Computed properties of HfTiFe3Sb2 (P1)

This crystal was derived from Ti2Fe3As2 (R3m) by making a 1 + 1 superlattice of Ti and Hf (0001) planes (on the ordered crystal's own axes), then replacing As by Sb, then rearranging the Hf and Ti atoms into a pattern of space group P1.

We optimised the atoms and lattice with plane-wave HSE06 in VASP. For comparison we relaxed it with r2SCAN (VASP).

Computing times, on virtual CPUs of a shared Intel Xeon server
Method | k-points | One run
HSE06 (VASP) | 2×2×2 | 21 min on 16 CPUs
r2SCAN (VASP) | 4×4×3 | 3.9 min on 12 CPUs
One run is the wall time to compute the 21-atom cell from scratch, at fixed geometry with those k-points, plus any analysis of its bands, orbitals and charges, which differs between methods. Semilocal runs correct the energies, forces and stresses of HSE06 (VASP) for a coarse k-mesh, and a single run's time leaves them out.

The properties listed below are for a state with no moment on Fe. Spin-orbit coupling is left out of the properties listed below, though the crystal holds Sb. The HSE06 k-mesh is coarse, which can put its gap about 0.05 eV off.

The crystal is triclinic (P1). Its primitive cell in POSCAR format:
HfTiFe3Sb2
1.0
-6.3377 3.6561 -0.0052
-6.3378 -3.6562 -0.0017
2.1163 1.2155 6.8395
Hf Ti Fe Sb
3 3 9 6
Direct
0.0022 0.999 0.9985
0.332 0.8254 0.4709
0.9998 0.4883 0.4709
0.3318 0.3328 0.9931
0.6662 0.6633 0.9931
0.668 0.1593 0.4767
0.6668 0.7951 0.3672
0.9911 0.1247 0.3738
0.3392 0.4501 0.367
0.3374 0.9501 0.8512
0.6637 0.2853 0.8467
0.0007 0.6132 0.851
0.9962 0.8739 0.6118
0.3367 0.205 0.6155
0.6663 0.5353 0.6155
0.6663 0.9173 0.7514
0.9996 0.2517 0.753
0.3346 0.5822 0.7503
0.9955 0.7396 0.2222
0.3447 0.0744 0.2226
0.6611 0.4085 0.2214

In HSE06 another ordering, of space group Cm, lies 24 meV/atom lower.

Band gap (eV): HSE06 gives 1.78, r2SCAN gives 0.86
Formation energy (eV/atom): HSE06 gives 0.023, r2SCAN gives −0.209
Volume per atom (Å³): HSE06 gives 15.09, r2SCAN gives 15.43
Harmonic-mean hole mass (m_e): r2SCAN gives 0.59

In HSE06 the conduction edge is mainly Fe d. PBEsol in the program VASP disagrees on the formation energy, giving −0.442 eV/atom. HLE16 in the program VASP disagrees on the band gap, giving 0.41 eV.